Relaxed structures: AlB3N4

In AlB3N4, every N atom was replaced by P, As or Sb. Each began in the structure of AlB3N4, and the atoms and the lattice relaxed within its symmetry.

AlB3N4 (P-6m2), unstable to distortion according to a learned potential, relaxed in PBE+D3(BJ) (VASP):
{"group": "P-6m2", "cell": {"a": 2.706, "c": 12.896}, "sites": [["Al", "1b", 0, 0, 0.5], ["B", "1a", 0, 0, 0], ["B", "2i", "2/3", "1/3", 0.256], ["N", "1c", "1/3", "2/3", 0], ["N", "1d", "1/3", "2/3", 0.5], ["N", "2g", 0, 0, 0.2557]]}

AlB3P4 (P-6m2), unstable to distortion according to a learned potential, relaxed in PBE+D3(BJ) (VASP):
{"group": "P-6m2", "cell": {"a": 3.431, "c": 13.762}, "sites": [["Al", "1b", 0, 0, 0.5], ["B", "1a", 0, 0, 0], ["B", "2i", "2/3", "1/3", 0.2553], ["P", "1c", "1/3", "2/3", 0], ["P", "1d", "1/3", "2/3", 0.5], ["P", "2g", 0, 0, 0.2566]]}

AlB3As4 (P-6m2), unstable to distortion according to a learned potential, relaxed in PBE+D3(BJ) (VASP):
{"group": "P-6m2", "cell": {"a": 3.596, "c": 14.145}, "sites": [["Al", "1b", 0, 0, 0.5], ["As", "1c", "1/3", "2/3", 0], ["As", "1d", "1/3", "2/3", 0.5], ["As", "2g", 0, 0, 0.2572], ["B", "1a", 0, 0, 0], ["B", "2i", "2/3", "1/3", 0.253]]}

AlB3Sb4 (P-6m2), unstable to distortion according to a learned potential, relaxed in PBE+D3(BJ) (VASP):
{"group": "P-6m2", "cell": {"a": 3.99, "c": 12.978}, "sites": [["Al", "1b", 0, 0, 0.5], ["B", "1a", 0, 0, 0], ["B", "2i", "2/3", "1/3", 0.2632], ["Sb", "1c", "1/3", "2/3", 0], ["Sb", "1d", "1/3", "2/3", 0.5], ["Sb", "2g", 0, 0, 0.232]]}
